Relaxed structures: Sn

Biaxial strain was applied to pure Sn in the (001) plane. Positive strain is tensile. The atoms and the rest of the lattice relaxed, so that the only stress is the imposed one.

Sn (Fd-3m), relaxed in TM (VASP):
{"group": "Fd-3m", "origin": 2, "cell": {"a": 6.501}, "sites": [["Sn", "8b", 0.125, 0.125, 0.625]]}

Sn (Fd-3m), -2.4% biaxial strain in the (001) plane, relaxed in r2SCAN (VASP):
{"group": "I4_1/amd", "origin": 2, "cell": {"a": 4.533, "c": 6.714}, "sites": [["Sn", "4a", 0, 0.25, 0.875]]}

Sn (Fd-3m), -2.4% biaxial strain in the (001) plane, relaxed in PBEsol (Quantum ESPRESSO):
{"group": "I4_1/amd", "origin": 2, "cell": {"a": 4.506, "c": 6.696}, "sites": [["Sn", "4a", 0, 0.25, 0.875]]}

Sn (Fd-3m), -2.4% biaxial strain in the (001) plane, relaxed in LDA (VASP):
{"group": "I4_1/amd", "origin": 2, "cell": {"a": 4.47, "c": 6.642}, "sites": [["Sn", "4a", 0, 0.25, 0.875]]}

Sn (Fd-3m), -2.4% biaxial strain in the (001) plane, relaxed in TM (VASP):
{"group": "I4_1/amd", "origin": 2, "cell": {"a": 4.486, "c": 6.691}, "sites": [["Sn", "4a", 0, 0.25, 0.875]]}

Sn (Fd-3m), -2.4% biaxial strain in the (001) plane, relaxed in r2SCAN+rVV10 (VASP):
{"group": "I4_1/amd", "origin": 2, "cell": {"a": 4.509, "c": 6.688}, "sites": [["Sn", "4a", 0, 0.25, 0.875]]}

Sn (Fd-3m), -2.4% biaxial strain in the (001) plane, relaxed in HSE06 (VASP):
{"group": "I4_1/amd", "origin": 2, "cell": {"a": 4.523, "c": 6.694}, "sites": [["Sn", "4a", 0, 0.25, 0.875]]}

Sn (Fd-3m), -1.2% biaxial strain in the (001) plane, relaxed in r2SCAN (VASP):
{"group": "I4_1/amd", "origin": 2, "cell": {"a": 4.588, "c": 6.641}, "sites": [["Sn", "4a", 0, 0.25, 0.875]]}

Sn (Fd-3m), -1.2% biaxial strain in the (001) plane, relaxed in PBEsol (Quantum ESPRESSO):
{"group": "I4_1/amd", "origin": 2, "cell": {"a": 4.562, "c": 6.612}, "sites": [["Sn", "4a", 0, 0.25, 0.875]]}

Sn (Fd-3m), -1.2% biaxial strain in the (001) plane, relaxed in LDA (VASP):
{"group": "I4_1/amd", "origin": 2, "cell": {"a": 4.525, "c": 6.56}, "sites": [["Sn", "4a", 0, 0.25, 0.875]]}

Sn (Fd-3m), -1.2% biaxial strain in the (001) plane, relaxed in TM (VASP):
{"group": "I4_1/amd", "origin": 2, "cell": {"a": 4.541, "c": 6.596}, "sites": [["Sn", "4a", 0, 0.25, 0.875]]}

Sn (Fd-3m), -1.2% biaxial strain in the (001) plane, relaxed in r2SCAN+rVV10 (VASP):
{"group": "I4_1/amd", "origin": 2, "cell": {"a": 4.565, "c": 6.612}, "sites": [["Sn", "4a", 0, 0.25, 0.875]]}

Sn (Fd-3m), -1.2% biaxial strain in the (001) plane, relaxed in HSE06 (VASP):
{"group": "I4_1/amd", "origin": 2, "cell": {"a": 4.579, "c": 6.625}, "sites": [["Sn", "4a", 0, 0.25, 0.875]]}

Sn (Fd-3m), +1.2% biaxial strain in the (001) plane, relaxed in r2SCAN (VASP):
{"group": "I4_1/amd", "origin": 2, "cell": {"a": 4.7, "c": 6.494}, "sites": [["Sn", "4a", 0, 0.25, 0.875]]}

Sn (Fd-3m), +1.2% biaxial strain in the (001) plane, relaxed in PBEsol (Quantum ESPRESSO):
{"group": "I4_1/amd", "origin": 2, "cell": {"a": 4.672, "c": 6.447}, "sites": [["Sn", "4a", 0, 0.25, 0.875]]}

Sn (Fd-3m), +1.2% biaxial strain in the (001) plane, relaxed in LDA (VASP):
{"group": "I4_1/amd", "origin": 2, "cell": {"a": 4.635, "c": 6.395}, "sites": [["Sn", "4a", 0, 0.25, 0.875]]}

Sn (Fd-3m), +1.2% biaxial strain in the (001) plane, relaxed in TM (VASP):
{"group": "I4_1/amd", "origin": 2, "cell": {"a": 4.651, "c": 6.429}, "sites": [["Sn", "4a", 0, 0.25, 0.875]]}

Sn (Fd-3m), +1.2% biaxial strain in the (001) plane, relaxed in r2SCAN+rVV10 (VASP):
{"group": "I4_1/amd", "origin": 2, "cell": {"a": 4.676, "c": 6.456}, "sites": [["Sn", "4a", 0, 0.25, 0.875]]}

Sn (Fd-3m), +1.2% biaxial strain in the (001) plane, relaxed in HSE06 (VASP):
{"group": "I4_1/amd", "origin": 2, "cell": {"a": 4.69, "c": 6.482}, "sites": [["Sn", "4a", 0, 0.25, 0.875]]}

Sn (Fd-3m), +2.4% biaxial strain in the (001) plane, relaxed in r2SCAN (VASP):
{"group": "I4_1/amd", "origin": 2, "cell": {"a": 4.756, "c": 6.419}, "sites": [["Sn", "4a", 0, 0.25, 0.875]]}

Sn (Fd-3m), +2.4% biaxial strain in the (001) plane, relaxed in PBEsol (Quantum ESPRESSO):
{"group": "I4_1/amd", "origin": 2, "cell": {"a": 4.728, "c": 6.365}, "sites": [["Sn", "4a", 0, 0.25, 0.875]]}

Sn (Fd-3m), +2.4% biaxial strain in the (001) plane, relaxed in LDA (VASP):
{"group": "I4_1/amd", "origin": 2, "cell": {"a": 4.69, "c": 6.313}, "sites": [["Sn", "4a", 0, 0.25, 0.875]]}

Sn (Fd-3m), +2.4% biaxial strain in the (001) plane, relaxed in TM (VASP):
{"group": "I4_1/amd", "origin": 2, "cell": {"a": 4.706, "c": 6.363}, "sites": [["Sn", "4a", 0, 0.25, 0.875]]}

Sn (Fd-3m), +2.4% biaxial strain in the (001) plane, relaxed in r2SCAN+rVV10 (VASP):
{"group": "I4_1/amd", "origin": 2, "cell": {"a": 4.731, "c": 6.378}, "sites": [["Sn", "4a", 0, 0.25, 0.875]]}

Sn (Fd-3m), +2.4% biaxial strain in the (001) plane, relaxed in HSE06 (VASP):
{"group": "I4_1/amd", "origin": 2, "cell": {"a": 4.746, "c": 6.41}, "sites": [["Sn", "4a", 0, 0.25, 0.875]]}

Sn (Fd-3m), +2.4% biaxial strain in the (001) plane, other dimensions held, relaxed in r2SCAN (VASP):
{"group": "I4_1/amd", "origin": 2, "cell": {"a": 4.756, "c": 6.568}, "sites": [["Sn", "4a", 0, 0.25, 0.875]]}

Sn (Fd-3m), +2.4% biaxial strain in the (001) plane, other dimensions held, relaxed in PBEsol (Quantum ESPRESSO):
{"group": "I4_1/amd", "origin": 2, "cell": {"a": 4.728, "c": 6.529}, "sites": [["Sn", "4a", 0, 0.25, 0.875]]}

Sn (Fd-3m), +2.4% biaxial strain in the (001) plane, other dimensions held, relaxed in LDA (VASP):
{"group": "I4_1/amd", "origin": 2, "cell": {"a": 4.69, "c": 6.477}, "sites": [["Sn", "4a", 0, 0.25, 0.875]]}

Sn (Fd-3m), +2.4% biaxial strain in the (001) plane, other dimensions held, relaxed in TM (VASP):
{"group": "I4_1/amd", "origin": 2, "cell": {"a": 4.706, "c": 6.5}, "sites": [["Sn", "4a", 0, 0.25, 0.875]]}

Sn (Fd-3m), +2.4% biaxial strain in the (001) plane, other dimensions held, relaxed in r2SCAN+rVV10 (VASP):
{"group": "I4_1/amd", "origin": 2, "cell": {"a": 4.731, "c": 6.534}, "sites": [["Sn", "4a", 0, 0.25, 0.875]]}

Sn (Fd-3m), +2.4% biaxial strain in the (001) plane, other dimensions held, relaxed in HSE06 (VASP):
{"group": "I4_1/amd", "origin": 2, "cell": {"a": 4.746, "c": 6.554}, "sites": [["Sn", "4a", 0, 0.25, 0.875]]}
